Relaxed structures: MnAuNiIn

Shear strain was applied to MnAuNiIn between [110] and [001]. The strain is the decrease of the right angle between them, in hundredths of a radian. Only the atoms relaxed in the strained cells.

MnAuNiIn (F-43m), +1.12% shear strain between [110] and [001], spin-polarized, relaxed in PBEsol (VASP):
{"group": "Cm", "cell": {"a": 7.632, "b": 4.429, "c": 4.43, "beta": 124.84}, "sites": [["Au", "2a", 0.2501, 0.5, 0.2518], ["In", "2a", 0, 0, 0.9989], ["Mn", "2a", 0.0001, 0.5, 0.5025], ["Ni", "2a", 0.2498, 0, 0.7468]]}

MnAuNiIn (F-43m), +2.25% shear strain between [110] and [001], spin-polarized, relaxed in PBEsol (VASP):
{"group": "Cm", "cell": {"a": 7.591, "b": 4.429, "c": 4.43, "beta": 124.4}, "sites": [["Au", "2a", 0.2503, 0.5, 0.2538], ["In", "2a", 0.0001, 0, 0.9978], ["Mn", "2a", 0.0002, 0.5, 0.5052], ["Ni", "2a", 0.2494, 0, 0.7433]]}

MnAuNiIn (F-43m), +3.38% shear strain between [110] and [001], spin-polarized, relaxed in PBEsol (VASP):
{"group": "Cm", "cell": {"a": 7.55, "b": 4.429, "c": 4.43, "beta": 123.97}, "sites": [["Au", "2a", 0.2507, 0.5, 0.2561], ["In", "2a", 0.0002, 0, 0.9968], ["Mn", "2a", 0.0007, 0.5, 0.5081], ["Ni", "2a", 0.2484, 0, 0.739]]}
